Magnetic moments of FeNi4Ag3O8 (C2/m)

The starting structure is that of Li3MnNi4O8 (C2/m), with Mn replaced by Fe, and Li replaced by Ag.

VASP relaxed the atoms and the lattice in PBE+U, with PBE PAW potentials (O, Fe_pv, Ni_pv, Ag), a 520 eV cutoff, Gaussian smearing of 0.05 eV, U = 5.3 eV on Fe d, U = 6.2 eV on Ni d and 5×5×4 k-points along the computed cell's own vectors. r2SCAN was run once at that geometry, with no U, from the same starting spins. The spins are collinear and spin–orbit coupling is left out, so no moment has an orbital part. An atom's moment is the part within a sphere round it, so the atoms' moments needn't add up to the cell's. In a test, such moments on V to Ni lay typically 0.2 to 0.4 μB from measured ordered moments. In a test, a search of spin orders like the one below ended with antiparallel spins for three in four known antiferromagnets, and with parallel ones for seven in eight ferromagnets.

Computing times, on virtual CPUs of a shared server
Method | k-points | Work | Runs | Total CPU time
PBE+U (VASP) | 5×5×4 | 1 cell of 16 atoms, relaxed | 16 | 9.6 h
r2SCAN (VASP) | 5×5×4 | 1 cell of 16 atoms, fixed geometry | 1 | 61 min
A total includes any relaxation, mostly from another method's geometry, and further runs for band edges, spin states, other properties or references, whose cells and meshes can differ.

A machine-learned potential finds that the relaxed structure, once disturbed, distorts and gains about 16 meV per atom or more. In a metal, r2SCAN tends to overstate moments. The PBE+U formation energy is against the pure elements, each relaxed by the same method but with no U on Fe or Ni. It includes the fitted corrections of Wang et al. (2021) that the Materials Project uses: −0.687 eV for each O, −2.256 eV for each Fe and −2.541 eV for each Ni. In a test on known compounds, such values lay typically 0.05 eV per atom from measured enthalpies, and over 0.18 in one case of ten. It doesn't show whether the crystal is stable against other compounds.

The crystal is monoclinic (C2/m). Its 16-atom cell in extended XYZ format, in Å:
16
Lattice="5.2684 -3.0975 -0.2146 5.2684 3.0975 -0.2146 -3.6841 0 5.4926" pbc="T T T"
O -0.212 0 4.352
O 2.433 -1.455 4.118
O 2.433 1.455 4.118
O 4.954 0 3.953
O 1.899 0 1.11
O 4.42 -1.455 0.946
O 4.42 1.455 0.946
O 7.064 0 0.711
Fe 5.268 0 -0.215
Ni 3.426 0 2.532
Ni 0 0 0
Ni 2.634 -1.549 -0.107
Ni 2.634 1.549 -0.107
Ag 0.792 -1.549 2.639
Ag -1.842 0 2.746
Ag 0.792 1.549 2.639

Spin moments in μB, in the same order of atoms:
PBE+U: 0.08 0.11 0.11 0.07 0.07 0.11 0.11 0.08 4.21 1.77 −1.77 −1.68 −1.68 0.20 −0.07 0.20
r2SCAN: 0.06 0.10 0.10 0.00 0.00 0.10 0.10 0.06 3.96 1.62 −1.62 −1.39 −1.39 0.14 −0.05 0.14

Property | Method and value
Net spin moment of the 16-atom cell | PBE+U gives 2.07 μB, r2SCAN gives 2.01 μB
Formation energy | PBE+U gives −0.902 eV/atom
Volume | PBE+U gives 10.90 Å³ per atom

In PBE+U the state given has antiparallel spins that don't cancel, and no gap or one of under 0.1 eV. Its spins started with sizes of 5 μB on Fe and 3 μB on Ni. The crystal was first relaxed from a start with parallel spins, and two other patterns of signs were then tried at that geometry. The lower lay 31 meV per atom of Fe or Ni below the first state, so it was relaxed in its turn and is the one given. The first had parallel spins, with a net moment of 11.00 μB for this cell. An order that wasn't tried may lie lower. The relaxation kept the symmetry of the atoms and their starting spins. Any distortions of under 0.02 Å were then averaged out.